Relaxed structures from a DFT study of Sn on Al's site in Al2O3 (R-3c)

They can include metastable forms and reference structures, such as a clean host or a free molecule. Learned potentials proposed many of the starting structures, and made any amorphous part.

A periodic cell (Al31O48Sn, net moment 1 μB), relaxed in HSE06:
80
Lattice="-4.7595 -8.2436 0 -9.5189 0 0 -4.7595 -2.7479 -8.6638" pbc="T T T"
Al -9.525 -8.179 -8.452
Al -7.19 -4.163 -8.452
Al -11.835 -4.149 -8.452
Al -14.275 -8.245 -8.421
O -13.418 -9.592 -7.566
O -8.445 -9.352 -7.593
O -11.163 -8.376 -7.574
O -15.871 -8.313 -7.567
O -13.538 -6.828 -7.567
O -8.773 -6.722 -7.595
O -10.951 -5.528 -7.595
O -6.198 -5.484 -7.574
O -13.392 -4.497 -7.593
O -8.825 -4.239 -7.595
O -11.188 -2.629 -7.574
O -6.713 -2.64 -7.594
Sn -4.757 -2.749 -6.981
Al -11.888 -6.88 -6.741
Al -7.133 -6.86 -6.741
Al -9.528 -2.752 -6.741
Al -9.517 -5.497 -6.263
Al -16.605 -9.568 -6.235
Al -11.966 -9.6 -6.235
Al -14.257 -5.566 -6.235
O -14.991 -9.728 -5.391
O -10.309 -9.708 -5.366
O -12.635 -8.125 -5.391
O -7.858 -8.114 -5.394
O -15.202 -6.884 -5.391
O -10.435 -6.874 -5.42
O -12.611 -5.627 -5.393
O -7.865 -5.606 -5.42
O -5.475 -4.08 -5.366
O -10.25 -4.014 -5.42
O -8.081 -2.753 -5.394
O -12.765 -2.705 -5.366
Al -9.521 -8.237 -4.572
Al -11.888 -4.123 -4.571
Al -7.141 -4.131 -4.572
Al -14.276 -8.245 -4.547
Al -11.896 -6.868 -4.084
Al -7.139 -6.873 -4.084
Al -9.514 -2.751 -4.084
Al -4.756 -2.749 -4.109
O -8.797 -6.978 -3.256
O -11.16 -5.378 -3.256
O -8.593 -4.134 -3.256
O -3.824 -4.114 -3.256
O -6.405 -2.874 -3.256
O -4.042 -1.258 -3.256
O -10.987 -8.237 -3.229
O -6.21 -8.243 -3.232
O -13.548 -6.987 -3.232
O -6.411 -5.4 -3.229
O -11.152 -2.855 -3.229
O -8.792 -1.259 -3.232
Al -9.517 -5.498 -2.413
Al -4.742 -5.492 -2.421
Al -7.14 -1.392 -2.421
Al -2.39 -1.365 -2.42
Al -14.276 -8.245 -1.902
Al -9.531 -8.242 -1.941
Al -11.887 -4.112 -1.941
Al -7.132 -4.136 -1.941
O -7.89 -8.362 -1.124
O -10.246 -6.755 -1.09
O -12.81 -5.474 -1.125
O -8.064 -5.5 -1.091
O -10.24 -4.239 -1.09
O -5.481 -4.233 -1.091
O -7.851 -2.657 -1.125
O -3.111 -2.636 -1.091
O -5.68 -1.38 -1.091
O -12.632 -8.355 -1.042
O -5.485 -6.767 -1.043
O -10.434 -1.371 -1.043
Al -7.184 -6.876 -0.252
Al -11.878 -6.828 -0.251
Al -9.489 -2.788 -0.251
Al -4.758 -2.749 -0.245

A periodic cell (Al31O48Sn, charge -1), relaxed in HSE06:
80
Lattice="-4.7595 -8.2436 0 -9.5189 0 0 -4.7595 -2.7479 -8.6638" pbc="T T T"
Al -14.275 -8.246 -8.426
Al -9.519 -8.171 -8.443
Al -11.833 -4.158 -8.442
Al -7.199 -4.161 -8.442
O -13.452 -9.57 -7.557
O -8.38 -9.233 -7.587
O -11.162 -8.378 -7.575
O -15.833 -8.291 -7.558
O -13.539 -6.872 -7.558
O -8.765 -6.701 -7.597
O -10.938 -5.546 -7.596
O -6.197 -5.482 -7.575
O -13.325 -4.614 -7.588
O -8.848 -4.241 -7.597
O -11.19 -2.629 -7.575
O -6.847 -2.642 -7.589
Sn -4.756 -2.747 -7.165
Al -11.9 -6.885 -6.743
Al -7.123 -6.867 -6.743
Al -9.527 -2.74 -6.743
Al -9.516 -5.497 -6.265
Al -16.63 -9.575 -6.23
Al -11.946 -9.618 -6.23
Al -14.252 -5.541 -6.23
O -15 -9.726 -5.383
O -12.632 -8.133 -5.382
O -7.851 -8.102 -5.378
O -15.196 -6.877 -5.382
O -10.432 -6.875 -5.42
O -12.605 -5.639 -5.377
O -7.865 -5.603 -5.419
O -10.253 -4.016 -5.42
O -8.094 -2.752 -5.378
O -10.329 -9.687 -5.334
O -5.482 -4.108 -5.333
O -12.736 -2.696 -5.331
Al -9.523 -8.244 -4.574
Al -11.892 -4.118 -4.573
Al -7.134 -4.13 -4.574
Al -14.276 -8.245 -4.547
Al -4.756 -2.749 -4.18
Al -11.895 -6.87 -4.083
Al -7.138 -6.872 -4.083
Al -9.515 -2.751 -4.083
O -8.8 -6.975 -3.257
O -11.155 -5.378 -3.257
O -8.594 -4.139 -3.257
O -3.822 -4.11 -3.258
O -6.402 -2.878 -3.259
O -4.047 -1.258 -3.258
O -10.994 -8.229 -3.213
O -6.211 -8.244 -3.226
O -13.547 -6.987 -3.226
O -6.415 -5.409 -3.215
O -11.141 -2.855 -3.213
O -8.792 -1.26 -3.227
Al -9.517 -5.498 -2.412
Al -4.737 -5.485 -2.422
Al -7.137 -1.4 -2.422
Al -2.398 -1.365 -2.422
Al -14.276 -8.245 -1.891
Al -9.538 -8.244 -1.949
Al -11.884 -4.105 -1.949
Al -7.127 -4.142 -1.949
O -7.9 -8.361 -1.145
O -10.25 -6.753 -1.094
O -12.804 -5.466 -1.146
O -8.064 -5.504 -1.095
O -10.237 -4.237 -1.094
O -5.479 -4.233 -1.09
O -7.847 -2.666 -1.147
O -3.112 -2.634 -1.09
O -5.681 -1.382 -1.089
O -12.626 -8.352 -1.038
O -5.49 -6.763 -1.038
O -10.436 -1.377 -1.039
Al -7.203 -6.885 -0.238
Al -11.877 -6.806 -0.237
Al -9.471 -2.799 -0.238
Al -4.758 -2.749 -0.243

A periodic cell (Al31O48Sn, charge +1), relaxed in DD-RSH-CAM:
80
Lattice="-4.7595 -8.2436 0 -9.5189 0 0 -4.7595 -2.7479 -8.6638" pbc="T T T"
Al -9.533 -8.193 -8.463
Al -7.174 -4.163 -8.464
Al -11.843 -4.135 -8.463
Al -14.276 -8.245 -8.425
O -13.373 -9.613 -7.577
O -8.538 -9.508 -7.618
O -11.168 -8.373 -7.575
O -15.912 -8.342 -7.577
O -13.543 -6.779 -7.577
O -8.787 -6.744 -7.591
O -10.962 -5.504 -7.591
O -6.199 -5.489 -7.576
O -13.479 -4.338 -7.617
O -8.8 -4.24 -7.591
O -11.183 -2.627 -7.575
O -6.533 -2.643 -7.619
Sn -4.757 -2.748 -6.793
Al -11.881 -6.868 -6.742
Al -7.147 -6.86 -6.742
Al -9.521 -2.764 -6.742
Al -9.517 -5.497 -6.26
Al -16.58 -9.568 -6.245
Al -11.979 -9.579 -6.244
Al -14.269 -5.589 -6.244
O -14.979 -9.731 -5.404
O -10.299 -9.715 -5.374
O -12.639 -8.113 -5.404
O -7.867 -8.132 -5.414
O -15.21 -6.894 -5.404
O -10.443 -6.87 -5.419
O -12.622 -5.611 -5.413
O -7.864 -5.615 -5.419
O -5.474 -4.069 -5.377
O -10.243 -4.009 -5.419
O -8.061 -2.752 -5.413
O -12.777 -2.711 -5.375
Al -9.516 -8.221 -4.56
Al -11.875 -4.136 -4.56
Al -7.157 -4.136 -4.56
Al -14.276 -8.245 -4.548
Al -11.898 -6.869 -4.087
Al -7.138 -6.873 -4.087
Al -9.514 -2.749 -4.086
Al -4.757 -2.748 -4.009
O -8.791 -6.982 -3.253
O -11.167 -5.381 -3.253
O -8.592 -4.126 -3.253
O -10.976 -8.241 -3.243
O -6.21 -8.246 -3.244
O -13.55 -6.984 -3.243
O -6.411 -5.388 -3.243
O -3.824 -4.121 -3.246
O -11.163 -2.86 -3.242
O -6.411 -2.87 -3.245
O -8.789 -1.258 -3.243
O -4.035 -1.253 -3.245
Al -9.517 -5.497 -2.412
Al -4.751 -5.501 -2.417
Al -7.143 -1.378 -2.417
Al -2.376 -1.368 -2.416
Al -14.276 -8.245 -1.923
Al -9.521 -8.241 -1.929
Al -11.891 -4.122 -1.929
Al -7.139 -4.129 -1.929
O -12.629 -8.357 -1.065
O -7.874 -8.364 -1.1
O -10.24 -6.756 -1.087
O -5.486 -6.764 -1.065
O -12.819 -5.487 -1.1
O -8.066 -5.495 -1.087
O -10.243 -4.244 -1.087
O -5.484 -4.235 -1.09
O -7.857 -2.644 -1.101
O -3.109 -2.638 -1.09
O -10.436 -1.373 -1.065
O -5.679 -1.378 -1.09
Al -11.877 -6.852 -0.267
Al -7.164 -6.865 -0.267
Al -9.509 -2.776 -0.266
Al -4.757 -2.75 -0.241

A periodic cell (Al31O48Sn, net moment 1 μB), relaxed in DD-RSH-CAM:
80
Lattice="-4.7595 -8.2436 0 -9.5189 0 0 -4.7595 -2.7479 -8.6638" pbc="T T T"
Al -9.524 -8.179 -8.454
Al -7.19 -4.162 -8.454
Al -11.837 -4.149 -8.454
Al -14.276 -8.245 -8.421
O -13.419 -9.591 -7.567
O -8.441 -9.352 -7.598
O -11.166 -8.374 -7.574
O -15.87 -8.312 -7.566
O -13.538 -6.829 -7.567
O -8.776 -6.722 -7.593
O -10.949 -5.525 -7.594
O -6.198 -5.487 -7.574
O -13.393 -4.501 -7.597
O -8.824 -4.241 -7.593
O -11.184 -2.627 -7.574
O -6.716 -2.636 -7.598
Sn -4.757 -2.748 -6.967
Al -11.887 -6.88 -6.74
Al -7.133 -6.859 -6.74
Al -9.529 -2.752 -6.74
Al -9.517 -5.497 -6.263
Al -16.603 -9.566 -6.239
Al -11.969 -9.6 -6.239
Al -14.256 -5.569 -6.239
O -14.992 -9.728 -5.391
O -10.305 -9.709 -5.369
O -12.635 -8.126 -5.391
O -7.854 -8.113 -5.394
O -15.201 -6.884 -5.391
O -10.437 -6.875 -5.418
O -12.612 -5.631 -5.393
O -7.863 -5.607 -5.418
O -5.476 -4.076 -5.369
O -10.25 -4.012 -5.419
O -8.084 -2.751 -5.393
O -12.769 -2.709 -5.368
Al -9.519 -8.236 -4.569
Al -11.887 -4.126 -4.569
Al -7.143 -4.131 -4.569
Al -14.276 -8.245 -4.543
Al -11.897 -6.869 -4.085
Al -7.139 -6.872 -4.085
Al -9.514 -2.75 -4.085
Al -4.757 -2.749 -4.104
O -8.798 -6.979 -3.255
O -11.16 -5.377 -3.255
O -8.592 -4.133 -3.256
O -3.822 -4.114 -3.257
O -6.406 -2.875 -3.257
O -4.042 -1.256 -3.257
O -10.984 -8.239 -3.231
O -6.209 -8.243 -3.233
O -13.549 -6.987 -3.232
O -6.41 -5.395 -3.231
O -11.156 -2.856 -3.23
O -8.792 -1.258 -3.232
Al -9.516 -5.497 -2.409
Al -4.74 -5.492 -2.418
Al -7.141 -1.393 -2.418
Al -2.39 -1.363 -2.418
Al -14.276 -8.245 -1.9
Al -9.532 -8.242 -1.942
Al -11.886 -4.112 -1.942
Al -7.132 -4.138 -1.942
O -7.891 -8.364 -1.125
O -10.247 -6.753 -1.091
O -12.811 -5.472 -1.125
O -8.065 -5.503 -1.091
O -10.238 -4.239 -1.091
O -5.479 -4.235 -1.091
O -7.848 -2.658 -1.126
O -3.111 -2.633 -1.091
O -5.682 -1.383 -1.09
O -12.628 -8.357 -1.047
O -5.485 -6.763 -1.047
O -10.438 -1.373 -1.047
Al -7.184 -6.877 -0.251
Al -11.878 -6.828 -0.25
Al -9.488 -2.787 -0.25
Al -4.757 -2.75 -0.241

A periodic cell (Al31O48Sn, charge -1), relaxed in DD-RSH-CAM:
80
Lattice="-4.7595 -8.2436 0 -9.5189 0 0 -4.7595 -2.7479 -8.6638" pbc="T T T"
Al -14.275 -8.246 -8.422
Al -9.514 -8.172 -8.444
Al -11.836 -4.161 -8.443
Al -7.201 -4.156 -8.443
O -13.453 -9.57 -7.559
O -8.378 -9.24 -7.593
O -11.161 -8.379 -7.575
O -15.833 -8.291 -7.56
O -13.539 -6.872 -7.56
O -8.766 -6.7 -7.596
O -10.936 -5.545 -7.595
O -6.196 -5.481 -7.575
O -13.331 -4.612 -7.594
O -8.848 -4.242 -7.595
O -11.192 -2.629 -7.575
O -6.842 -2.636 -7.595
Sn -4.757 -2.747 -7.149
Al -11.901 -6.886 -6.743
Al -7.122 -6.867 -6.743
Al -9.527 -2.738 -6.742
Al -9.516 -5.497 -6.267
Al -16.629 -9.573 -6.232
Al -11.949 -9.618 -6.232
Al -14.25 -5.543 -6.233
O -15 -9.728 -5.383
O -12.632 -8.133 -5.382
O -7.851 -8.1 -5.378
O -15.196 -6.877 -5.382
O -10.434 -6.875 -5.42
O -12.603 -5.64 -5.378
O -7.864 -5.605 -5.42
O -10.252 -4.014 -5.421
O -8.096 -2.754 -5.379
O -10.329 -9.687 -5.331
O -5.482 -4.108 -5.33
O -12.736 -2.697 -5.329
Al -9.524 -8.242 -4.571
Al -11.89 -4.118 -4.571
Al -7.135 -4.132 -4.571
Al -14.276 -8.245 -4.546
Al -4.756 -2.749 -4.177
Al -11.896 -6.87 -4.085
Al -7.138 -6.872 -4.085
Al -9.515 -2.751 -4.085
O -8.801 -6.975 -3.256
O -11.156 -5.376 -3.256
O -8.593 -4.139 -3.257
O -3.818 -4.111 -3.259
O -6.405 -2.881 -3.259
O -4.048 -1.253 -3.258
O -10.993 -8.23 -3.214
O -6.209 -8.244 -3.227
O -13.549 -6.987 -3.227
O -6.414 -5.408 -3.215
O -11.142 -2.854 -3.214
O -8.792 -1.258 -3.228
Al -9.517 -5.497 -2.41
Al -4.735 -5.484 -2.42
Al -7.137 -1.402 -2.42
Al -2.4 -1.363 -2.42
Al -9.541 -8.244 -1.95
Al -7.126 -4.145 -1.95
Al -14.276 -8.245 -1.893
Al -11.883 -4.103 -1.95
O -7.903 -8.363 -1.148
O -10.25 -6.75 -1.093
O -12.804 -5.463 -1.148
O -8.067 -5.505 -1.094
O -10.234 -4.239 -1.093
O -5.476 -4.236 -1.087
O -7.845 -2.668 -1.149
O -3.111 -2.631 -1.087
O -5.684 -1.384 -1.087
O -12.625 -8.355 -1.039
O -5.489 -6.762 -1.04
O -10.438 -1.377 -1.04
Al -7.205 -6.886 -0.238
Al -11.876 -6.805 -0.237
Al -9.47 -2.801 -0.238
Al -4.758 -2.749 -0.239
